Relaxed structures: Ag2V3S6Te

In Ag2V3S6Te, one Ag atom in 6 was replaced by Cu or Zn. All runs used one cell of 36 atoms, in which the atoms and the lattice relaxed.

Ag2V3S6Te (started in P-62m), relaxed in HSE06:
{"group": "P31m", "cell": {"a": 5.468, "c": 8.057}, "sites": [["Ag", "2b", "1/3", "2/3", 0], ["S", "1a", 0, 0, 0.3268], ["S", "1a", 0, 0, 0.6732], ["S", "2b", "1/3", "2/3", 0.3196], ["S", "2b", "1/3", "2/3", 0.6804], ["Te", "1a", 0, 0, 0], ["V", "3c", 0, 0.339, 0.5]]}

Ag2V3S6Te (started in P-62m), relaxed in HSE12:
{"group": "P31m", "cell": {"a": 5.458, "c": 8.049}, "sites": [["Ag", "2b", "1/3", "2/3", 0], ["S", "1a", 0, 0, 0.3268], ["S", "1a", 0, 0, 0.6733], ["S", "2b", "1/3", "2/3", 0.3201], ["S", "2b", "1/3", "2/3", 0.6799], ["Te", "1a", 0, 0, 0.9999], ["V", "3c", 0, 0.3388, 0.5]]}

Cu substituting for Ag in Ag2V3S6Te (P-62m), 1 in 6, relaxed in r2SCAN:
{"group": "R3", "cell": {"a": 9.57, "c": 23.948}, "sites": [["Ag", "3a", 0, 0, 0.333], ["Ag", "3a", 0, 0, 0.667], ["Ag", "9b", 0.0255, 0.3582, 0.6667], ["Cu", "3a", 0, 0, 0], ["S", "3a", 0, 0, 0.1023], ["S", "3a", 0, 0, 0.2273], ["S", "3a", 0, 0, 0.4385], ["S", "3a", 0, 0, 0.5611], ["S", "3a", 0, 0, 0.773], ["S", "3a", 0, 0, 0.8979], ["S", "9b", 0.0002, 0.6663, 0.5574], ["S", "9b", 0.0009, 0.334, 0.4389], ["S", "9b", 0.0012, 0.3336, 0.2277], ["S", "9b", 0.0017, 0.668, 0.7759], ["Te", "9b", 0.0076, 0.6675, 0.6667], ["V", "9b", 0.1049, 0.2186, 0.8341], ["V", "9b", 0.1053, 0.2183, 0.1661], ["V", "9b", 0.1065, 0.2198, 0.4998]]}

Cu substituting for Ag in Ag2V3S6Te (P-62m), 1 in 6, relaxed in PBEsol:
{"group": "R3", "cell": {"a": 9.383, "c": 23.768}, "sites": [["Ag", "3a", 0, 0, 0.0003], ["Ag", "3a", 0, 0, 0.6664], ["Ag", "9b", 0.0002, 0.3149, 0.3333], ["Cu", "3a", 0, 0, 0.3332], ["S", "3a", 0, 0, 0.105], ["S", "3a", 0, 0, 0.232], ["S", "3a", 0, 0, 0.4345], ["S", "3a", 0, 0, 0.5615], ["S", "3a", 0, 0, 0.7713], ["S", "3a", 0, 0, 0.8958], ["S", "9b", 0, 0.6663, 0.7756], ["S", "9b", 0.0001, 0.6652, 0.8911], ["S", "9b", 0.0002, 0.3326, 0.562], ["S", "9b", 0.0002, 0.3346, 0.438], ["Te", "9b", 0.001, 0.6748, 0.3333], ["V", "9b", 0.2179, 0.1046, 0.1672], ["V", "9b", 0.2181, 0.1043, 0.4993], ["V", "9b", 0.2194, 0.1058, 0.8335]]}

Cu substituting for Ag in Ag2V3S6Te (P-62m), 1 in 6, relaxed in HSE06:
{"group": "R3", "cell": {"a": 9.464, "c": 24.0}, "sites": [["Ag", "3a", 0, 0, 0.3331], ["Ag", "3a", 0, 0, 0.6669], ["Ag", "9b", 0.0174, 0.3504, 0.6667], ["Cu", "3a", 0, 0, 0.9999], ["S", "3a", 0, 0, 0.1035], ["S", "3a", 0, 0, 0.2267], ["S", "3a", 0, 0, 0.4392], ["S", "3a", 0, 0, 0.5604], ["S", "3a", 0, 0, 0.7735], ["S", "3a", 0, 0, 0.8966], ["S", "9b", 0.0001, 0.6663, 0.5577], ["S", "9b", 0.0008, 0.334, 0.4396], ["S", "9b", 0.0012, 0.3335, 0.2271], ["S", "9b", 0.0014, 0.6679, 0.7756], ["Te", "9b", 0.0068, 0.6674, 0.6667], ["V", "9b", 0.1061, 0.2192, 0.834], ["V", "9b", 0.1063, 0.2188, 0.1662], ["V", "9b", 0.1075, 0.2203, 0.4999]]}

Zn substituting for Ag in Ag2V3S6Te (P-62m), 1 in 6, relaxed in r2SCAN:
{"group": "R3", "cell": {"a": 9.582, "c": 23.97}, "sites": [["Ag", "3a", 0, 0, 0.0004], ["Ag", "3a", 0, 0, 0.6663], ["Ag", "9b", 0.0028, 0.3354, 0], ["S", "3a", 0, 0, 0.1059], ["S", "3a", 0, 0, 0.2295], ["S", "3a", 0, 0, 0.437], ["S", "3a", 0, 0, 0.5604], ["S", "3a", 0, 0, 0.7722], ["S", "3a", 0, 0, 0.895], ["S", "9b", 0.0003, 0.6653, 0.8907], ["S", "9b", 0.0004, 0.3347, 0.2278], ["S", "9b", 0.0005, 0.6668, 0.1093], ["S", "9b", 0.0008, 0.3354, 0.4388], ["Te", "9b", 0.0013, 0.6772, 0.3333], ["V", "9b", 0.2187, 0.4469, 0.1661], ["V", "9b", 0.2193, 0.1057, 0.1671], ["V", "9b", 0.2193, 0.1062, 0.8336], ["Zn", "3a", 0, 0, 0.3333]]}

Zn substituting for Ag in Ag2V3S6Te (P-62m), 1 in 6, relaxed in PBEsol:
{"group": "R3", "cell": {"a": 9.401, "c": 23.812}, "sites": [["Ag", "3a", 0, 0, 0.0003], ["Ag", "3a", 0, 0, 0.6664], ["Ag", "9b", 0.007, 0.3398, 0], ["S", "3a", 0, 0, 0.1049], ["S", "3a", 0, 0, 0.2297], ["S", "3a", 0, 0, 0.4368], ["S", "3a", 0, 0, 0.5615], ["S", "3a", 0, 0, 0.7713], ["S", "3a", 0, 0, 0.8958], ["S", "9b", 0, 0.6667, 0.4424], ["S", "9b", 0.0005, 0.3344, 0.2287], ["S", "9b", 0.0007, 0.3349, 0.438], ["S", "9b", 0.0011, 0.6677, 0.2243], ["Te", "9b", 0.0012, 0.6738, 0.3333], ["V", "9b", 0.2187, 0.4473, 0.1662], ["V", "9b", 0.219, 0.1054, 0.8335], ["V", "9b", 0.219, 0.1051, 0.167], ["Zn", "3a", 0, 0, 0.3333]]}

Zn substituting for Ag in Ag2V3S6Te (P-62m), 1 in 6, relaxed in HSE06:
{"group": "R3", "cell": {"a": 9.478, "c": 23.989}, "sites": [["Ag", "3a", 0, 0, 0.3329], ["Ag", "3a", 0, 0, 0.667], ["Ag", "9b", 0.0004, 0.3268, 0], ["S", "3a", 0, 0, 0.1044], ["S", "3a", 0, 0, 0.227], ["S", "3a", 0, 0, 0.4388], ["S", "3a", 0, 0, 0.5607], ["S", "3a", 0, 0, 0.7734], ["S", "3a", 0, 0, 0.8958], ["S", "9b", 0.0001, 0.6672, 0.891], ["S", "9b", 0.0014, 0.3338, 0.4393], ["S", "9b", 0.0017, 0.6681, 0.7757], ["S", "9b", 0.0021, 0.3343, 0.2274], ["Te", "9b", 0.0098, 0.6679, 0.6667], ["V", "9b", 0.1057, 0.22, 0.8339], ["V", "9b", 0.1064, 0.2197, 0.1663], ["V", "9b", 0.1069, 0.2196, 0.4998], ["Zn", "3a", 0, 0, 0]]}

Zn substituting for Ag in Ag2V3S6Te (P-62m), 1 in 6, relaxed in HSE12:
{"group": "R3", "cell": {"a": 9.459, "c": 23.961}, "sites": [["Ag", "3a", 0, 0, 0.3329], ["Ag", "3a", 0, 0, 0.667], ["Ag", "9b", 0.0006, 0.3284, 0], ["S", "3a", 0, 0, 0.1043], ["S", "3a", 0, 0, 0.2268], ["S", "3a", 0, 0, 0.4388], ["S", "3a", 0, 0, 0.5606], ["S", "3a", 0, 0, 0.7735], ["S", "3a", 0, 0, 0.8959], ["S", "9b", 0.0001, 0.6673, 0.891], ["S", "9b", 0.0016, 0.3339, 0.4394], ["S", "9b", 0.0018, 0.6681, 0.7756], ["S", "9b", 0.0023, 0.3343, 0.2273], ["Te", "9b", 0.0099, 0.6679, 0.6667], ["V", "9b", 0.1057, 0.22, 0.834], ["V", "9b", 0.1064, 0.2197, 0.1662], ["V", "9b", 0.1069, 0.2195, 0.4998], ["Zn", "3a", 0, 0, 0]]}
